Computed properties of Ta2WMoC4 (Amm2)

The starting structure is that of WC (P-6m2), with 1/2 of the W replaced by Ta and 1/4 of the W replaced by Mo in one ordered arrangement.

Our DFT code relaxed the cell in r2SCAN, with our DFT code's soft PAW datasets, plane waves to 500 eV, Gaussian smearing of 0.1 eV. A copy was also relaxed with PBEsol (our DFT code) and the machine-learned potential PET-OMat-S.

Computing times, on virtual CPUs of a shared Intel Xeon (Granite Rapids) server
Method | k-points | One run
r2SCAN (our DFT code) | 12×7×7 | 2.4 min on 1 CPU
r2SCAN (VASP) | 12×7×7 | not given
PBEsol (our DFT code) | 12×7×7 | 98 s on 1 CPU
r2SCAN+SOC (our DFT code) | 12×7×7 | 12 min on 1 CPU
PET-OMat-S | n/a | under 1 s on 1 CPU
One run is the wall time to compute the 8-atom cell from scratch, at fixed geometry with those k-points, plus any analysis of its bands, orbitals and charges, which differs between methods.

The density of states is a broadened average over interpolated bands, and can be 20% or more from the value at the Fermi level itself. The formation energy's elemental references include diamond-cubic C. The k-mesh alone can make changes of about 3% in the density of states, so its trend here is hardly resolved.

Formation energy (eV/atom): r2SCAN gives −0.256, PBEsol gives −0.243, PET-OMat-S gives −0.246
Volume per atom (Å³): r2SCAN gives 10.93, PBEsol gives 10.75, PET-OMat-S gives 11.00
Bulk modulus (GPa): PBEsol gives 344, PET-OMat-S gives 315
Density of states at E_F (states/eV per atom): r2SCAN gives 0.60, PBEsol gives 0.62
Shear modulus (GPa): PBEsol gives 200, PET-OMat-S gives 187
Debye temperature from elasticity (K): PBEsol gives 581, PET-OMat-S gives 563
Highest phonon at Γ (cm⁻¹): PBEsol gives 707, PET-OMat-S gives 659

It has no band gap in r2SCAN.

At 0 K, PBEsol finds no imaginary vibration at the zone centre.

The crystal is orthorhombic (Amm2). Its primitive cell in extended XYZ format, in Å:
8
Lattice="0 -2.9718 0 -5.1572 0 2.8515 -5.1572 0 -2.8515" pbc="T T T"
C -4.313 -1.486 -1.452
C -6.865 0 1.473
C -4.313 -1.486 1.452
C -6.865 0 -1.473
Mo -2.545 -1.486 0
Ta -7.77 -1.486 0
Ta -5.134 0 0
W -0.014 0 0